Orthorhombic TmEu2Sn5 from first principles

The starting structure is that of Sr2CaSn5 (Cmcm), with Sr replaced by Eu, and Ca replaced by Tm.

Method
VASP relaxed the atoms and the lattice in PBE+U, with PBE PAW potentials (Sn_d, Eu, Tm_3), a 520 eV cutoff, Gaussian smearing of 0.1 eV, U = 6 eV on Eu f and 4×4×3 k-points along the computed cell's own vectors. The spins are collinear and spin–orbit coupling is left out, so no moment has an orbital part. An atom's moment is the part within a sphere round it, so the atoms' moments needn't add up to the cell's. In a test, a search of spin orders like the one below ended with antiparallel spins for three in four known antiferromagnets, and with parallel ones for seven in eight ferromagnets.

Computing times, on virtual CPUs of a shared Intel Xeon server
Method | k-points | Work | Runs | Total CPU time
PBE+U (VASP) | 4×4×3 | 1 cell of 16 atoms, relaxed | 7 | 39 h
A total includes any relaxation, mostly from another method's geometry, and further runs for band edges, spin states, other properties or references, whose cells and meshes can differ.

The 4f electrons of Tm are frozen in the core, as in Tm³⁺, so no computed moment includes theirs. By Hund's rules the free ion has 7 μB, from spin and orbit together, and a crystal's field can lower that. The PBE+U formation energy is against the pure elements, each relaxed by the same method, and has no fitted corrections. In a test on known compounds, such values lay typically 0.05 eV per atom from measured enthalpies, and over 0.18 in one case of ten. It doesn't show whether the crystal is stable against other compounds.

Structure
The crystal is orthorhombic (Cmcm). Its 16-atom cell in fractional coordinates:
a, b, c = 6.657, 6.657, 10.478 Å; α, β, γ = 90°, 90°, 77.57°
Sn 0.815 0.185 0.0458
Sn 0.185 0.815 0.9542
Sn 0.815 0.185 0.4542
Sn 0.185 0.815 0.5458
Sn 0.9904 0.4317 0.25
Sn 0.4317 0.9904 0.75
Sn 0.0096 0.5683 0.75
Sn 0.5683 0.0096 0.25
Sn 0.5212 0.4788 0.25
Sn 0.4788 0.5212 0.75
Eu 0.2946 0.2946 0
Eu 0.2946 0.2946 0.5
Eu 0.7054 0.7054 0
Eu 0.7054 0.7054 0.5
Tm 0.1343 0.8657 0.25
Tm 0.8657 0.1343 0.75

Spin moments in μB, without the 4f electrons of Tm, in the same order of atoms:
PBE+U: −0.01 −0.01 0.01 0.01 0.00 0.00 0.00 0.00 0.00 0.00 6.74 −6.74 6.74 −6.74 0.00 0.00

Results
Net spin moment of the 16-atom cell, without the 4f electrons of Tm: PBE+U gives 0.00 μB
Formation energy: PBE+U gives −0.558 eV/atom
Volume: PBE+U gives 28.34 Å³ per atom

In PBE+U the state given has antiparallel spins that cancel, and no gap or one of under 0.1 eV. Its spins started with sizes of 7 μB on Eu. The crystal was first relaxed from a start with parallel spins, and two other patterns of signs were then tried at that geometry. The lower lay 7 meV per atom of Eu below the first state, so it was relaxed in its turn and is the one given. The first had parallel spins, with a net moment of 28.15 μB for this cell. So small a difference leaves the true order open. The relaxation kept the symmetry of the atoms and their starting spins. Any distortions of under 0.02 Å were then averaged out.